Relaxed structures from a DFT study of interstitial Ag in Si3N4 (P31c)

They can include metastable forms and reference structures, such as a clean host or a free molecule. Learned potentials proposed many of the starting structures, and made any amorphous part.

A periodic cell (AgN96Si72, charge -3), relaxed in r2SCAN:
169
Lattice="0 13.4278 0 11.6288 6.7139 0 -3.8763 6.7139 -11.2395" pbc="T T T"
Si -2.306 10.532 -11.221
Si 6.459 16.82 -11.192
Si -1.33 16.948 -11.2
Si 1.587 17.316 -11.234
Si 7.552 19.582 -11.236
Si 2.507 23.556 -11.235
N -2.704 8.879 -11.052
N 5.184 13.402 -11.056
N 1.656 20.006 -11.13
N 1.237 11.307 -11.027
N -2.444 13.417 -11.021
N 1.203 15.601 -11.026
N 5.168 18.009 -11.028
N -2.645 18.057 -10.98
Si -0.086 19.755 -11.044
N 5.08 22.276 -11.033
N 2.717 9.333 -9.704
N -1.683 11.13 -9.703
N 2.81 13.116 -9.71
N 7.46 13.367 -9.683
N -1.223 15.949 -9.743
N 6.639 16.004 -9.693
N 2.332 17.828 -9.73
N 6.763 19.803 -9.697
N 5.924 24.512 -9.692
Si 1.296 12.272 -9.581
Si -1.63 12.847 -9.595
Si 5.928 12.821 -9.603
N 0.003 13.42 -9.59
Si 0.303 15.12 -9.619
Si 5.233 18.992 -9.602
Si 2.339 19.586 -9.615
N 3.972 20.143 -9.609
Si 4.198 21.847 -9.592
Si 8.284 14.918 -9.527
Si -2.783 19.064 -9.53
N -1.982 7.059 -9.249
Si -0.314 7.072 -8.777
N -0.056 8.93 -8.774
N 3.881 15.656 -8.727
N 7.717 22.353 -8.74
Si 5.492 16.297 -8.46
Si 1.505 9.523 -8.434
Si -1.377 9.978 -8.405
Si 3.601 13.985 -8.416
Si -2.344 16.324 -8.442
Si 2.553 16.709 -8.435
Ag -0.153 18.056 -8.39
Si 7.528 20.676 -8.422
Si 6.392 23.432 -8.414
N 1.554 20.333 -8.307
N 1.202 11.264 -8.203
N 5.197 13.406 -8.171
N -2.452 13.455 -8.205
N 1.246 15.547 -8.228
N 5.094 17.99 -8.209
N 5.115 22.258 -8.196
N 8.7 24.655 -8.233
N 8.845 15.777 -8.069
N 2.171 9.051 -6.869
N -1.149 10.84 -6.879
N 6.534 10.805 -6.86
N 2.808 13.74 -6.877
N 6.025 15.734 -6.887
N -1.709 15.757 -6.892
N 2.717 17.521 -6.885
N 6.724 20.445 -6.886
N -0.967 7.111 -6.833
Si 2.245 7.316 -6.819
Si 0.317 11.731 -6.785
Si 7.998 11.741 -6.765
N -0.008 13.443 -6.783
N 7.738 13.446 -6.801
Si -1.638 14.017 -6.785
Si 6.109 14.005 -6.812
Si 1.295 14.57 -6.783
Si 9.123 14.559 -6.844
Si 4.198 18.442 -6.792
N 3.887 20.14 -6.766
Si 5.189 21.262 -6.785
N 3.848 11.201 -5.901
N 7.749 17.906 -5.915
N -0.001 17.926 -5.827
Si -0.222 6.24 -5.618
Si 2.496 10.168 -5.608
Si 5.409 10.537 -5.599
Si 3.643 12.891 -5.607
Si -1.367 16.883 -5.603
Si 6.404 16.856 -5.627
Si 9.324 17.233 -5.632
Si 1.579 17.271 -5.59
Si 7.533 19.587 -5.615
N 1.455 6.682 -5.41
N 5.069 8.848 -5.394
N 1.236 11.339 -5.381
N 8.98 11.321 -5.402
N 5.292 13.407 -5.413
N 1.194 15.582 -5.399
N 8.965 15.562 -5.39
N 5.126 18.026 -5.398
N 9.169 20.134 -5.396
N -1.173 2.606 -4.084
N 2.711 9.349 -4.071
N 6.058 11.117 -4.085
N 2.853 13.137 -4.066
N 6.599 16.051 -4.084
N 2.213 17.836 -4.066
N 9.934 17.836 -4.085
N 6.724 19.841 -4.087
Si 2.258 6.146 -3.978
N -1.01 6.415 -4.049
N 3.888 6.721 -3.959
Si 4.18 8.425 -3.972
Si 1.317 12.326 -3.958
Si 9.085 12.316 -3.978
Si 6.131 12.856 -4.003
N -0.005 13.441 -3.974
N 7.761 13.43 -3.99
Si 0.312 15.139 -3.965
Si 8.083 15.134 -3.989
Si 5.196 19.02 -3.977
Si 9.995 19.568 -3.974
N 0.012 8.974 -3.103
N 7.751 8.952 -3.122
N 3.884 15.671 -3.124
Si -0.202 7.283 -2.797
Si 7.528 7.267 -2.81
Si 1.581 9.632 -2.783
Si 9.33 9.595 -2.794
Si 6.407 9.999 -2.806
Si 3.67 13.979 -2.769
Si 5.453 16.317 -2.811
Si 2.534 16.699 -2.794
Si 10.281 16.72 -2.805
N 1.447 6.772 -2.591
N 5.114 8.853 -2.595
N 1.203 11.315 -2.572
N 8.979 11.281 -2.604
N 5.329 13.469 -2.629
N 1.257 15.54 -2.595
N 9.011 15.552 -2.591
N 5.087 18.011 -2.588
N 9.17 20.168 -2.588
N 2.718 4.105 -1.272
N 6.678 7.02 -1.303
N 9.942 9.021 -1.269
N 2.205 9.075 -1.255
N 6.623 10.806 -1.283
N 10.646 13.762 -1.258
N 6.079 15.728 -1.292
N 10.459 17.54 -1.264
Si 4.183 5.024 -1.166
N 3.873 6.733 -1.157
Si 5.175 7.869 -1.168
Si 8.11 11.712 -1.165
N 0.001 13.442 -1.178
N 7.84 13.417 -1.232
N 2.897 13.763 -1.239
Si 6.213 13.989 -1.233
Si 9.11 14.555 -1.173
Si 2.25 7.336 -1.15
Si 9.989 7.289 -1.14
Si 0.314 11.747 -1.134
Si 1.352 14.55 -1.144
N 7.709 17.892 -0.353
N 0.013 4.483 -0.327
N 3.895 11.266 -0.271
Si 7.453 6.146 -0.029
Si 9.283 17.249 -0.011

A periodic cell (AgN96Si72, charge -2, atomic moments summing to 0.4 μB), relaxed in r2SCAN:
169
Lattice="0 13.4278 0 11.6288 6.7139 0 -3.8763 6.7139 -11.2395" pbc="T T T"
Si -2.29 10.535 -11.21
Si -1.393 16.863 -11.211
Si 1.489 17.228 -11.183
Si 7.545 19.641 -11.212
N 5.123 18.055 -11.056
N 5.073 22.259 -11.05
N -2.676 8.852 -11.029
N 1.24 11.312 -11.02
N -2.426 13.399 -11.014
N 5.292 13.391 -11.013
N 1.166 15.54 -11.001
N -2.673 18.018 -10.991
N 1.392 20.127 -11.018
N 2.716 9.331 -9.707
N -1.669 11.111 -9.691
N 2.848 13.114 -9.704
N -1.182 16.036 -9.69
N 6.577 16.048 -9.71
N 2.134 17.828 -9.667
N -1.054 19.854 -9.719
N 6.72 19.855 -9.69
N 6.054 24.532 -9.704
Si 1.318 12.301 -9.592
Si -1.626 12.844 -9.579
Si 6.113 12.84 -9.595
N -0.001 13.414 -9.574
N 7.738 13.433 -9.591
Si 0.291 15.115 -9.582
Si 8.053 15.133 -9.6
Si -2.578 19.022 -9.573
Si 5.191 19.026 -9.612
Si 2.23 19.561 -9.605
N 3.865 20.135 -9.592
Si 4.195 21.838 -9.618
N 0.004 8.96 -8.755
N 3.861 15.666 -8.739
N 7.749 22.387 -8.733
Si -0.225 7.273 -8.455
Si 1.576 9.604 -8.427
Si -1.349 9.982 -8.419
Si 3.652 13.974 -8.429
Si -2.313 16.333 -8.408
Si 5.438 16.314 -8.431
Si 2.507 16.7 -8.415
Si 7.533 20.704 -8.412
Si 6.402 23.424 -8.414
N -2.635 8.831 -8.221
N 1.212 11.291 -8.203
N -2.453 13.455 -8.202
N 5.295 13.451 -8.211
N 1.233 15.536 -8.204
N -2.673 18.016 -8.184
N 5.074 18.004 -8.228
N 1.42 20.179 -8.227
N 5.123 22.253 -8.223
N -1.03 7.018 -6.95
N 2.192 9.025 -6.898
N -1.156 10.806 -6.894
N 6.601 10.812 -6.883
N 2.845 13.726 -6.902
N 6.055 15.74 -6.903
N -1.69 15.757 -6.9
N 2.714 17.521 -6.889
N 6.726 20.452 -6.887
Si 2.259 7.292 -6.806
Si 0.316 11.725 -6.774
N 0 13.429 -6.771
N 7.753 13.428 -6.791
Si -1.632 14.027 -6.766
Si 6.126 14.002 -6.781
Si 1.321 14.548 -6.782
Si 9.07 14.543 -6.787
Si 4.189 18.438 -6.795
N 3.886 20.139 -6.802
Si 5.193 21.269 -6.79
Si 8.092 11.727 -6.708
N 3.868 11.188 -5.97
N 7.743 17.902 -5.96
N -0.002 17.915 -5.885
Si -0.225 6.209 -5.639
Si 2.539 10.145 -5.614
Si 5.442 10.544 -5.611
Si 3.662 12.869 -5.628
Si -1.371 16.87 -5.578
Si 6.402 16.864 -5.623
Si 1.568 17.258 -5.607
Si 9.314 17.255 -5.625
Si 7.53 19.581 -5.617
N 1.458 6.675 -5.436
N 5.075 8.855 -5.418
N 1.248 11.293 -5.393
N 5.288 13.416 -5.406
N 1.246 15.559 -5.398
N 8.934 15.582 -5.431
N 5.116 18.023 -5.411
N 9.175 20.084 -5.412
N 9.031 11.346 -5.332
N -1.029 6.725 -4.243
N -1.239 15.787 -4.222
N 2.746 9.347 -4.07
N 5.994 11.123 -4.097
N 2.856 13.109 -4.095
N 6.596 16.062 -4.088
N 2.215 17.842 -4.08
N 9.932 17.822 -4.095
N 6.734 19.787 -4.082
Si 2.271 6.164 -3.999
N 3.899 6.735 -3.979
Si 1.335 12.282 -3.966
Si 6.151 12.845 -3.986
N 0.019 13.377 -3.967
N 7.746 13.44 -3.993
Si 0.296 15.076 -4.02
Si 8.069 15.103 -3.995
Si 5.192 19.016 -3.983
Si 10.001 19.557 -3.975
Si 4.25 8.447 -3.945
Si 9.192 12.318 -3.72
N 7.802 8.86 -3.159
N 0.029 9.018 -3.097
N 3.871 15.66 -3.124
Si -0.227 7.329 -2.852
Si 9.368 9.695 -2.852
Si 7.544 7.234 -2.811
Si 1.601 9.627 -2.791
Si 6.622 10.091 -2.801
Si 3.659 13.967 -2.818
Si 5.447 16.315 -2.818
Si 2.525 16.691 -2.814
Si 10.271 16.71 -2.809
N 8.259 11.117 -2.689
Ag -0.315 4.56 -2.649
N 1.434 6.766 -2.613
N 5.204 8.855 -2.597
N 1.248 11.31 -2.555
N 5.294 13.45 -2.596
N 1.234 15.527 -2.619
N 8.998 15.552 -2.606
N 5.066 18 -2.597
N 9.176 20.088 -2.57
N 2.709 4.091 -1.272
N 6.724 7.001 -1.271
N 2.192 9.029 -1.259
N 9.9 9.009 -1.259
N 2.838 13.739 -1.285
N 6.04 15.748 -1.276
N 10.463 17.531 -1.275
Si 4.189 5.022 -1.17
N 3.886 6.722 -1.17
Si 2.257 7.298 -1.169
Si 9.977 7.288 -1.171
Si 5.213 7.865 -1.192
N 6.476 10.791 -1.16
Si 0.305 11.731 -1.157
N -0.011 13.431 -1.157
N 10.683 13.838 -1.236
Si 6.1 14.012 -1.169
Si 1.301 14.55 -1.181
Si 9.072 14.503 -1.219
Si 7.923 11.716 -1.127
N 7.713 13.436 -1.116
N 3.816 11.19 -0.265
N 7.749 17.894 -0.306
N 0.01 4.494 -0.215
Si 7.529 6.155 0
Si 10.251 10.149 -0.013
Si 3.63 12.881 -0.001
Si 6.398 16.864 -0.002
Si 9.321 17.231 -0.004

A periodic cell (AgN96Si72, atomic moments summing to 0.6 μB), relaxed in r2SCAN:
169
Lattice="0 13.4278 0 11.6288 6.7139 0 -3.8763 6.7139 -11.2395" pbc="T T T"
Si -2.281 10.524 -11.204
Si 3.654 12.875 -11.237
Si -1.352 16.873 -11.237
Si 6.379 16.853 -11.204
Si 1.567 17.247 -11.237
Si -0.216 19.589 -11.237
Si 7.53 19.617 -11.205
Si 2.526 23.581 -11.237
Si 5.447 23.966 -11.237
N -2.672 8.841 -11.026
N 1.249 11.314 -11.018
N -2.446 13.406 -11.027
N 5.298 13.402 -11.019
N 1.208 15.561 -11.02
N -2.633 18.027 -11.019
N 5.117 18.033 -11.026
N 1.424 20.121 -11.02
N 5.081 22.279 -11.019
N 2.717 9.334 -9.704
N -1.662 11.114 -9.691
N 2.849 13.12 -9.704
N -1.161 16.047 -9.71
N 6.58 16.023 -9.691
N 2.187 17.825 -9.71
N -1.027 19.836 -9.71
N 6.71 19.858 -9.692
N 6.062 24.54 -9.705
Si 1.318 12.305 -9.595
Si -1.624 12.85 -9.594
Si 6.121 12.846 -9.595
N 0.002 13.428 -9.592
N 7.752 13.424 -9.592
Si 0.311 15.129 -9.599
Si 8.065 15.122 -9.594
Si -2.558 19.02 -9.599
Si 5.188 19.023 -9.594
Si 2.246 19.559 -9.599
N 3.873 20.142 -9.592
Si 4.189 21.843 -9.595
N 0.004 8.951 -8.74
N 3.873 15.661 -8.74
N 7.751 22.383 -8.74
Si -0.22 7.263 -8.436
Si 1.574 9.606 -8.428
Si -1.343 9.984 -8.417
Si 3.655 13.974 -8.428
Si -2.305 16.319 -8.436
Si 5.442 16.311 -8.417
Si 2.524 16.699 -8.436
Si 7.529 20.7 -8.418
Si 6.398 23.415 -8.428
N -2.629 8.828 -8.214
N 1.209 11.292 -8.209
N 5.299 13.447 -8.209
N -2.456 13.45 -8.215
N 1.244 15.543 -8.217
N -2.666 18.006 -8.216
N 5.084 18.002 -8.214
N 1.421 20.161 -8.217
N 5.12 22.255 -8.209
N -1.029 7.017 -6.911
N 2.189 9.026 -6.898
N -1.156 10.805 -6.89
N 6.592 10.81 -6.898
N 2.846 13.732 -6.898
N -1.686 15.741 -6.91
N 6.059 15.738 -6.89
N 2.715 17.524 -6.911
N 6.724 20.451 -6.89
Si 2.245 7.293 -6.795
Si 0.316 11.726 -6.783
Si 8.066 11.724 -6.795
N 0 13.428 -6.785
N 7.753 13.425 -6.785
Si -1.631 14.007 -6.788
Si 6.121 14.004 -6.783
Si 1.317 14.55 -6.795
Si 9.069 14.549 -6.788
Si 4.189 18.439 -6.788
N 3.874 20.141 -6.785
Si 5.191 21.265 -6.783
N 3.876 11.189 -5.942
N 0 17.903 -5.907
N 7.752 17.903 -5.939
Si -0.231 6.174 -5.626
Si 2.529 10.153 -5.621
Si 5.447 10.54 -5.622
Si 3.652 12.874 -5.621
Si -1.356 16.854 -5.625
Si 6.404 16.869 -5.619
Si 1.586 17.253 -5.626
Si 9.321 17.252 -5.619
Si 7.531 19.587 -5.62
N 1.419 6.692 -5.41
N 5.086 8.854 -5.403
N 1.249 11.308 -5.403
N 8.999 11.31 -5.409
N 5.292 13.404 -5.403
N 1.21 15.565 -5.409
N 8.95 15.567 -5.409
N 5.131 18.033 -5.409
N 9.176 20.108 -5.409
N -1.092 6.5 -4.135
N 2.721 9.339 -4.087
N 6.055 11.114 -4.087
N 2.851 13.114 -4.087
N -1.208 15.945 -4.134
N 6.593 16.056 -4.084
N 2.3 17.835 -4.135
N 9.931 17.822 -4.084
N 6.733 19.83 -4.084
Si 2.277 6.15 -4.001
N 3.897 6.727 -3.981
Si 4.197 8.426 -3.975
Si 1.323 12.292 -3.975
Si 9.039 12.324 -4.001
Si 6.108 12.848 -3.975
N 0.001 13.402 -3.981
N 7.73 13.438 -3.981
Si 0.312 15.093 -4.001
Si 8.062 15.134 -3.98
Si 5.199 19.019 -3.98
Si 9.995 19.556 -3.98
N 7.748 8.949 -3.114
N -0.001 8.955 -3.115
N 3.88 15.663 -3.114
Si -0.222 7.264 -2.818
Si 7.533 7.262 -2.808
Si 1.574 9.6 -2.808
Si 9.325 9.603 -2.817
Si 6.403 9.99 -2.808
Si 3.65 13.978 -2.808
Si 5.448 16.32 -2.807
Si 2.526 16.701 -2.818
Si 10.275 16.699 -2.807
Ag 0.001 4.475 -2.6
N 1.461 6.793 -2.622
N 5.122 8.832 -2.587
N 1.212 11.288 -2.586
N 8.891 11.296 -2.622
N 5.293 13.447 -2.587
N 1.277 15.478 -2.622
N 8.995 15.54 -2.592
N 5.085 18.008 -2.591
N 9.177 20.162 -2.592
N 2.722 4.081 -1.264
N 6.727 7.017 -1.275
N 2.19 9.036 -1.271
N 9.926 9.028 -1.264
N 6.583 10.806 -1.271
N 2.854 13.725 -1.271
N 10.609 13.744 -1.264
N 6.064 15.744 -1.274
N 10.466 17.52 -1.275
Si 4.195 5.011 -1.165
N 3.882 6.712 -1.162
Si 2.261 7.307 -1.169
Si 9.995 7.288 -1.165
Si 5.198 7.836 -1.167
Si 0.311 11.72 -1.167
Si 8.045 11.731 -1.168
N -0.004 13.422 -1.163
N 7.749 13.432 -1.163
Si 6.118 14.011 -1.167
Si 1.322 14.529 -1.168
Si 9.067 14.554 -1.165
N 3.876 11.189 -0.306
N 7.752 17.903 -0.31
N 0 4.475 -0.181

A periodic cell (AgN96Si72, charge -5), relaxed in r2SCAN:
169
Lattice="0 13.4278 0 11.6288 6.7139 0 -3.8763 6.7139 -11.2395" pbc="T T T"
Si -2.295 10.508 -11.21
Si 6.443 16.813 -11.193
Si -1.416 16.889 -11.226
Si 1.511 17.361 -11.231
Si 7.542 19.568 -11.228
Si 2.494 23.547 -11.22
N 5.215 13.39 -11.059
N 1.517 19.964 -11.073
N -2.661 8.846 -11.011
N 1.231 11.304 -11.004
N -2.458 13.423 -11.026
N 1.21 15.605 -11.02
N -2.849 17.763 -11.021
N 5.155 18.007 -11.032
N 5.055 22.27 -11.038
Si -0.44 19.678 -10.819
N 7.592 13.377 -9.775
N 2.713 9.343 -9.679
N -1.661 11.169 -9.728
N 2.829 13.124 -9.711
N -1.23 15.925 -9.743
N 6.614 16.002 -9.696
N 2.289 17.829 -9.711
Si -2.453 19.154 -9.653
N 6.751 19.796 -9.69
N 5.934 24.517 -9.707
Si 1.308 12.293 -9.576
Si 6.058 12.83 -9.633
Si -1.622 12.877 -9.607
N 0.015 13.437 -9.587
Si 0.303 15.141 -9.616
Si 5.208 18.996 -9.604
Si 2.273 19.596 -9.605
N 3.938 20.139 -9.603
Si 4.189 21.841 -9.585
Si 8.272 14.975 -9.472
N -2.082 7.208 -8.724
Si -0.307 7.253 -8.663
N -0.055 9.053 -8.698
N 3.884 15.658 -8.731
N 7.72 22.344 -8.734
Si 5.488 16.3 -8.45
Si -2.353 16.357 -8.471
Si 1.525 9.579 -8.397
Si -1.414 10.072 -8.383
Si 3.648 13.978 -8.429
Si 2.555 16.709 -8.438
Ag -0.182 18.153 -8.376
Si 7.533 20.675 -8.421
Si 6.417 23.445 -8.432
N 1.571 20.361 -8.26
N 8.709 24.684 -8.29
N 1.247 11.317 -8.175
N -2.449 13.45 -8.206
N 5.26 13.422 -8.207
N 1.247 15.563 -8.219
N 5.089 17.994 -8.207
N 5.127 22.259 -8.202
N 8.758 15.988 -8.039
Si 9.184 14.517 -7.039
N 2.195 9.066 -6.85
N 6.545 10.805 -6.869
N -1.154 10.919 -6.868
N 2.838 13.751 -6.887
N 6.008 15.736 -6.878
N -1.706 15.768 -6.908
N 2.729 17.518 -6.879
N 6.733 20.445 -6.881
Si 2.269 7.329 -6.789
Si 0.328 11.763 -6.773
Si 8.017 11.755 -6.825
N 7.736 13.449 -6.783
N 0.004 13.469 -6.78
Si -1.634 14.032 -6.791
Si 6.13 14.004 -6.807
Si 1.316 14.581 -6.785
Si 4.206 18.445 -6.782
Si 5.204 21.27 -6.785
N -0.826 7.231 -6.719
N 3.911 20.145 -6.744
N 3.862 11.206 -5.898
N 0.015 17.931 -5.854
N 7.739 17.912 -5.898
Si 9.311 17.205 -5.66
Si -0.176 6.251 -5.572
Si 2.51 10.181 -5.596
Si 5.426 10.54 -5.603
Si 3.65 12.896 -5.603
Si 6.409 16.847 -5.616
Si -1.365 16.891 -5.622
Si 1.591 17.267 -5.587
Si 7.539 19.588 -5.608
N 1.506 6.664 -5.378
N 5.079 8.85 -5.389
N 1.246 11.348 -5.38
N 8.986 11.327 -5.427
N 5.295 13.407 -5.411
N 8.96 15.538 -5.439
N 1.207 15.581 -5.39
N 5.127 18.021 -5.386
N 9.171 20.146 -5.398
N -1.173 2.62 -4.092
N 2.713 9.34 -4.075
N 6.059 11.114 -4.08
N 2.846 13.135 -4.075
N 6.598 16.032 -4.079
N 2.219 17.814 -4.054
N 9.925 17.819 -4.108
N 6.726 19.843 -4.079
Si 2.277 6.12 -3.951
N -0.997 6.368 -4.019
Si 4.185 8.418 -3.967
Si 9.08 12.303 -3.992
Si 6.13 12.857 -3.992
N -0.011 13.438 -3.985
N 7.762 13.412 -3.987
Si 0.31 15.138 -3.958
Si 8.095 15.112 -4.038
Si 5.207 19.007 -3.961
Si 9.992 19.55 -3.983
N 3.901 6.71 -3.933
Si 1.314 12.323 -3.949
N -0.001 8.944 -3.093
N 7.747 8.953 -3.112
N 3.882 15.658 -3.134
Si -0.215 7.255 -2.774
Si 7.53 7.268 -2.802
Si 1.572 9.609 -2.79
Si 9.328 9.595 -2.795
Si 6.399 10.001 -2.794
Si 3.658 13.961 -2.756
Si 5.454 16.286 -2.799
Si 2.527 16.667 -2.782
Si 10.252 16.696 -2.828
N 1.434 6.725 -2.578
N 5.121 8.839 -2.591
N 1.173 11.285 -2.597
N 8.955 11.278 -2.602
N 5.317 13.459 -2.623
N 1.229 15.54 -2.572
N 8.995 15.515 -2.612
N 5.1 17.991 -2.576
N 9.17 20.168 -2.599
N 2.722 4.088 -1.268
N 6.688 7.02 -1.291
N 2.239 9.014 -1.304
N 9.948 9.01 -1.275
N 6.589 10.809 -1.273
N 2.875 13.749 -1.271
N 6.045 15.706 -1.259
N 10.37 17.55 -1.324
Si 4.189 5.004 -1.155
Si 2.256 7.304 -1.161
Si 10.008 7.268 -1.151
Si 5.176 7.868 -1.151
Si 8.074 11.713 -1.161
N -0.001 13.395 -1.208
N 7.777 13.41 -1.2
N 10.611 13.735 -1.246
Si 6.112 13.944 -1.157
Si 9.063 14.539 -1.179
N 3.883 6.71 -1.147
Si 0.275 11.672 -1.134
Si 1.354 14.497 -1.119
N 0.015 4.462 -0.314
N 3.804 11.222 -0.256
N 7.692 17.886 -0.342
Si 7.479 6.145 -0.02
Si 9.273 17.246 -0.019

A periodic cell (AgN96Si72, charge -4, atomic moments summing to 0.5 μB), relaxed in r2SCAN:
169
Lattice="0 13.4278 0 11.6288 6.7139 0 -3.8763 6.7139 -11.2395" pbc="T T T"
Si -2.296 10.51 -11.218
Si 6.441 16.815 -11.198
Si -1.421 16.878 -11.232
Si 1.514 17.328 -11.238
Si 7.536 19.57 -11.23
Si 2.494 23.548 -11.226
N 5.217 13.387 -11.063
N 1.454 20.019 -11.052
N -2.659 8.846 -11.017
N 1.231 11.304 -11.011
N -2.462 13.427 -11.024
N 1.209 15.591 -11.023
N -2.829 17.8 -11.013
N 5.147 18.003 -11.033
N 5.052 22.265 -11.039
Si -0.433 19.64 -10.901
N 7.586 13.381 -9.773
N 2.709 9.338 -9.687
N -1.654 11.162 -9.733
N 2.827 13.122 -9.715
N -1.201 15.973 -9.718
N 6.621 16.002 -9.7
N 2.251 17.834 -9.71
Si -2.481 19.186 -9.693
N 6.738 19.803 -9.696
N 5.946 24.514 -9.714
Si 1.306 12.29 -9.582
Si 6.05 12.829 -9.637
Si -1.625 12.87 -9.61
N 0.01 13.436 -9.591
Si 0.311 15.135 -9.613
Si 5.198 18.995 -9.608
Si 2.246 19.604 -9.6
N 3.914 20.13 -9.611
Si 4.177 21.832 -9.593
Si 8.265 14.988 -9.48
N -2.067 7.206 -8.747
N -0.049 9.021 -8.711
N 3.888 15.657 -8.743
N 7.712 22.353 -8.747
Si -0.306 7.235 -8.551
Si -2.362 16.335 -8.465
Si 5.491 16.298 -8.455
Si 1.529 9.572 -8.402
Si -1.403 10.063 -8.392
Si 3.648 13.975 -8.435
Si 2.564 16.707 -8.44
Ag -0.13 18.143 -8.377
Si 7.528 20.675 -8.427
Si 6.385 23.426 -8.443
N -2.775 17.989 -8.281
N 1.239 11.307 -8.186
N 5.26 13.418 -8.211
N -2.451 13.456 -8.214
N 1.249 15.567 -8.218
N 5.086 17.992 -8.212
N 1.566 20.359 -8.237
N 5.114 22.247 -8.207
N 8.766 15.982 -8.048
Si 9.17 14.521 -7.042
N 2.199 9.068 -6.852
N 6.574 10.805 -6.899
N -1.146 10.904 -6.873
N 2.841 13.749 -6.893
N 6.015 15.732 -6.886
N -1.706 15.76 -6.91
N 2.732 17.517 -6.885
N 6.737 20.446 -6.887
Si 2.281 7.334 -6.775
Si 0.332 11.756 -6.778
Si 8.053 11.752 -6.844
N 7.744 13.441 -6.8
N 0.007 13.462 -6.786
Si -1.632 14.022 -6.793
Si 6.134 13.998 -6.812
Si 1.319 14.575 -6.786
Si 4.21 18.441 -6.784
Si 5.207 21.265 -6.784
N -0.834 7.211 -6.725
N 3.914 20.141 -6.743
N 3.878 11.205 -5.91
N 0.015 17.927 -5.896
N 7.743 17.907 -5.906
Si 9.313 17.2 -5.664
Si -0.171 6.24 -5.566
Si 2.523 10.184 -5.6
Si 5.448 10.544 -5.62
Si 3.656 12.894 -5.61
Si 6.411 16.845 -5.622
Si -1.365 16.883 -5.623
Si 1.593 17.261 -5.596
Si 7.541 19.583 -5.614
N 1.505 6.665 -5.376
N 5.089 8.854 -5.396
N 1.256 11.347 -5.387
N 8.991 11.323 -5.429
N 5.301 13.406 -5.414
N 8.961 15.53 -5.448
N 1.206 15.578 -5.395
N 5.129 18.017 -5.391
N 9.174 20.139 -5.403
N -1.166 2.624 -4.092
N 2.72 9.341 -4.078
N 6.07 11.112 -4.09
N 2.85 13.131 -4.079
N 6.6 16.029 -4.085
N 2.21 17.813 -4.061
N 9.927 17.813 -4.111
N 6.729 19.842 -4.086
Si 2.28 6.118 -3.95
N -0.996 6.359 -4.025
Si 4.192 8.419 -3.974
Si 1.318 12.319 -3.955
Si 9.077 12.298 -3.994
Si 6.133 12.854 -3.994
N -0.009 13.432 -3.988
N 7.764 13.411 -3.99
Si 0.311 15.133 -3.962
Si 8.095 15.11 -4.043
Si 5.21 19.006 -3.968
Si 9.994 19.545 -3.986
N 3.903 6.711 -3.939
N -0.001 8.938 -3.103
N 7.749 8.95 -3.113
N 3.883 15.657 -3.137
Si -0.216 7.251 -2.778
Si 7.532 7.264 -2.808
Si 1.571 9.604 -2.799
Si 9.329 9.595 -2.797
Si 6.402 9.998 -2.802
Si 3.661 13.962 -2.768
Si 5.456 16.289 -2.807
Si 2.528 16.666 -2.789
Si 10.254 16.689 -2.833
N 1.433 6.721 -2.579
N 5.121 8.839 -2.594
N 1.179 11.281 -2.599
N 8.95 11.278 -2.603
N 5.314 13.45 -2.621
N 1.236 15.53 -2.578
N 8.995 15.51 -2.616
N 5.099 17.991 -2.583
N 9.172 20.164 -2.603
N 2.72 4.087 -1.275
N 6.689 7.014 -1.297
N 2.223 9.012 -1.299
N 9.95 9.01 -1.278
N 6.581 10.809 -1.274
N 2.877 13.743 -1.272
N 10.602 13.73 -1.253
N 6.044 15.709 -1.266
N 10.384 17.535 -1.322
Si 4.189 5.002 -1.162
N 3.88 6.708 -1.152
Si 2.253 7.297 -1.163
Si 10.006 7.269 -1.156
Si 5.178 7.858 -1.162
Si 8.069 11.711 -1.163
N -0.001 13.393 -1.209
N 7.758 13.407 -1.188
Si 6.097 13.953 -1.156
Si 9.055 14.534 -1.182
Si 0.276 11.674 -1.144
Si 1.349 14.5 -1.126
N 0.013 4.465 -0.314
N 3.806 11.205 -0.26
N 7.696 17.884 -0.343
Si 7.479 6.142 -0.024
Si 9.274 17.239 -0.024
